NiMgS2 (P-4m2)

NiMgS2 was derived from MnCoS2 (P-4m2) by replacing Mn by Ni, then replacing Co by Mg.

Method
Structure relaxed by rVV10 in a DFT program. Relaxed separately: r2SCAN+rVV10.

Computing times, on virtual CPUs of a shared AMD EPYC server
Method | k-points | One run
rVV10 | 8×8×8 | 57 s on 1 CPU
r2SCAN+rVV10 | 8×8×8 | 41 s on 1 CPU
HSE06 | 7×7×7 | 76 s on 6 CPUs
HISS | 4×4×4 | 55 s on 2 CPUs
PBEsol+DMFT (w2dynamics) | 14×12×12 | not given
One run is the wall time to compute the 8-atom cell from scratch, at fixed geometry with those k-points, plus any analysis of its bands, orbitals and charges, which differs between methods. DMFT's k-points and times are for primitive cells, which can have fewer atoms, and one run covers its bands and all the iterations of its loop.

The cell's proportions changed by 43% as it relaxed. The properties listed below are for a state with no moment on Ni. The formation energy's elemental references include the S8 molecule. The density of states is a broadened average over interpolated bands, and can be 20% or more from the value at the Fermi level itself. The geometry comes from the rVV10 functional, which tends to make lattice constants too large, by up to about 3%.

Structure
The crystal is tetragonal (P-4m2). Its 8-atom cell in extended XYZ format, in Å:
8
Lattice="4.3522 0 4.3522 -4.3522 0 4.3522 0 -4.0554 4.3522" pbc="T T T"
S 2.176 -3.133 8.704
S 0 -0.922 2.176
S -2.176 -3.133 8.704
S 0 -0.922 6.528
Ni 2.176 0 2.176
Ni -2.176 0 2.176
Mg 0 0 0
Mg 0 0 4.352

Properties
Property | Method and value
Formation energy (eV/atom) | rVV10 gives −0.710, r2SCAN+rVV10 gives −0.753
Volume per atom (Å³) | rVV10 gives 19.20, r2SCAN+rVV10 gives 18.41
Density of states within 0.4 eV of E_F (states/eV per atom) | rVV10 gives 0.59, r2SCAN+rVV10 gives 0.42

It has no band gap in rVV10, and the states at the Fermi level are mainly Ni d and S p. Dynamical mean-field theory (PBEsol+DMFT in w2dynamics; U = 8.5 eV and J = 0.93 eV on Ni d; a static U of 3 eV on S p) describes the paramagnet at 600 K. Such results depend on U and J, and some true Mott insulators stay metals. The paramagnet is a Fermi liquid. It has a mass enhancement of 1.8 and no large unscreened d moment.

Stability
At 0 K, rVV10 finds it unstable against strain.